Crystal record: Ag4InGa3Sb4 (Pm)

This crystal was derived from AgInSb (Ima2; itself made from AgIn2 by substitution) by replacing 75% of the In by Sn in an ordered pattern, then replacing Sn by Ga.

Method
We optimised the atoms and lattice with plane-wave PBEsol in our DFT code, keeping the symmetry. For comparison we relaxed it with the hybrid HSE06 (our DFT code) and the machine-learned potential PET-OMat-S.

Computing times, on virtual CPUs of a shared AMD EPYC server
Method | k-points | One run
PBEsol (our DFT code) | 5×5×4 | 84 s on 1 CPU
HSE06 (our DFT code) | 5×5×4 | 87 s on 6 CPUs
PET-OMat-S | n/a | under 1 s on 1 CPU
One run is the wall time to compute the 12-atom cell from scratch, at fixed geometry with those k-points, plus any analysis of its bands, orbitals and charges, which differs between methods.

PBEsol: This metal's shear constants change too much with the k-mesh or smearing to give. HSE06 tends to make a metal's bands too wide and its moments too large, so a GGA is often nearer to measurement. The density of states is a broadened average over interpolated bands, and can be 20% or more from the value at the Fermi level itself.

Structure
data_Ag4InGa3Sb4
_symmetry_space_group_name_H-M 'Pm'
_symmetry_Int_Tables_number 6
_cell_length_a 6.648
_cell_length_b 5.71
_cell_length_c 6.733
_cell_angle_alpha 90
_cell_angle_beta 90.69
_cell_angle_gamma 90
loop_
_atom_site_label
_atom_site_fract_x
_atom_site_fract_y
_atom_site_fract_z
Ag1 0.74 0.2531 0.0012
Ag2 0.2398 0.2532 0.5047
Ga1 0.9095 0 0.33
Ga2 0.4112 0.5 0.8355
In1 0.3997 0 0.1587
Ga3 0.9167 0.5 0.6747
Sb1 0.0827 0 0.8339
Sb2 0.6111 0.5 0.3633
Sb3 0.6052 0 0.6422
Sb4 0.1043 0.5 0.15

Properties
Formation energy (eV/atom): PBEsol gives 0.062, HSE06 gives 0.096, PET-OMat-S gives 0.064
Volume per atom (Å³): PBEsol gives 21.30, HSE06 gives 22.24, PET-OMat-S gives 22.65
Density of states within 0.4 eV of E_F (states/eV per atom): PBEsol gives 0.41, HSE06 gives 0.32

It has no band gap in PBEsol. It has none in HSE06 either. r2SCAN in our DFT code has no result, as its relaxation didn't settle in 14 steps. r2SCAN in the program VASP has no result, as its relaxation didn't settle in 14 steps.

Stability
At 0 K, PET-OMat-S finds a vibration that is very soft or unstable. In PBEsol it is unstable against its elements.